Crystal record: Cu4Zn2Ge2S4Te3Se (P1)

Cu4Zn2Ge2S4Te3Se was derived from Cu2ZnGeS2Te2 (C2) by replacing 25% of the Te by Se in an ordered pattern.

HSE06: hybrid DFT, gave the structure
r2SCAN: meta-GGA DFT, relaxed for itself
HISS+SOC: hybrid DFT, at the HSE06 geometry

Computing times, on virtual CPUs of a shared AMD EPYC server
Method | k-points | One run
HSE06 | 4×4×3 | 6 min on 4 CPUs
r2SCAN | 4×4×3 | 2.3 min on 2 CPUs
HISS+SOC | 2×2×2 | 6.5 min on 6 CPUs
One run is the wall time to compute the 16-atom cell from scratch, at fixed geometry with those k-points, plus any analysis of its bands, orbitals and charges, which differs between methods.

The formation energy's elemental references include the S8 molecule. HISS is a doubly range-separated hybrid on PBE, with exact exchange only at middle range.

Property | HSE06 | r2SCAN | HISS+SOC
Band gap (eV) | 1.07 | 0.33 | 1.41
Formation energy (eV/atom) | −0.436 | −0.395 | n/a
Volume per atom (Å³) | 22.25 | 21.91 | n/a
Harmonic-mean electron mass (m_e) | n/a | 0.093 | n/a

In HSE06 the gap is direct in this ordered cell.

At 0 K, the machine-learned potential PET-OMAD-S finds no imaginary vibration in a supercell of 64 atoms. Its HSE06 energy of mixing from Cu2ZnGeS2Te2 and Cu2ZnGeS2Se2 in the C2 structure is +6 meV/atom.

The crystal is triclinic, P1 (No. 1), with a = 6.863 Å, b = 6.923 Å, c = 7.969 Å, α = 89.4°, β = 89.4°, γ = 70.1°. Its sites are S (0.616, 0.628, 0.754), (0.116, 0.130, 0.252), (0.132, 0.631, 0.000), (0.634, 0.126, 0.491); Cu (0.221, 0.282, 0.027), (0.717, 0.769, 0.516), (0.772, 0.714, 0.987), (0.280, 0.223, 0.470); Zn (0.733, 0.263, 0.735), (0.253, 0.760, 0.238); Ge (0.263, 0.736, 0.768), (0.763, 0.243, 0.264); Se (0.645, 0.614, 0.253); Te (0.144, 0.131, 0.751), (0.616, 0.111, 0.011), (0.117, 0.615, 0.507).